Computed properties of EuSrSe2 (P4/mmm)

EuSrSe2 was modelled from EuSrO2 (P2/m; itself made from EuO by substitution) by rearranging the Sr and Eu atoms into a pattern of space group P4/mmm, then replacing O by Se.

How was it computed?
Structure relaxed by PBE in our DFT code. Also run on that structure: PBE+U (VASP; U = 6 eV on Eu f). Relaxed separately: the machine-learned potential SevenNet-0.

Computing times, on virtual CPUs of a shared Intel Xeon (Granite Rapids) server
Method | k-points | One run
PBE (our DFT code) | 10×10×7 | 1.8 min on 1 CPU
PBE+U (VASP) | 10×10×7 | not given
r2SCAN (our DFT code) | 10×10×7 | 1.7 min on 2 CPUs
SevenNet-0 | n/a | under 1 s on 1 CPU
One run is the wall time to compute the 4-atom cell from scratch, at fixed geometry with those k-points, plus any analysis of its bands, orbitals and charges, which differs between methods.

PBE: Without U the 4f levels lie too near the Fermi level. PBE+U: An open 4f shell can settle in one of several states. Bulk EuSrSe2 was computed with parallel spins. At its relaxed geometry under PBE, the lower of two antiparallel starts ends within 15 meV per magnetic atom, so the true order is left open.

Where are the atoms?
data_EuSrSe2
_symmetry_space_group_name_H-M 'P4/mmm'
_symmetry_Int_Tables_number 123
_cell_length_a 4.391
_cell_length_b 4.391
_cell_length_c 6.219
_cell_angle_alpha 90
_cell_angle_beta 90
_cell_angle_gamma 90
loop_
_atom_site_label
_atom_site_fract_x
_atom_site_fract_y
_atom_site_fract_z
Se1 0 0 0.5
Se2 0.5 0.5 0
Sr1 0 0 0
Eu1 0.5 0.5 0.5

What does the calculation predict?
Property | PBE | PBE+U | SevenNet-0
Band gap (eV) | 0.00 | 0.90 | n/a
Formation energy (eV/atom) | −2.049 | n/a | −2.065
Spin moment per atom (μB) | 1.75 | 1.75 | n/a
Volume per atom (Å³) | 29.98 | n/a | 30.37
Bulk modulus (GPa) | n/a | n/a | 43

It has no band gap in PBE, and the states at the Fermi level are mainly Eu f.

What is known of its stability?
At 0 K, PBE finds no imaginary vibration at the zone centre.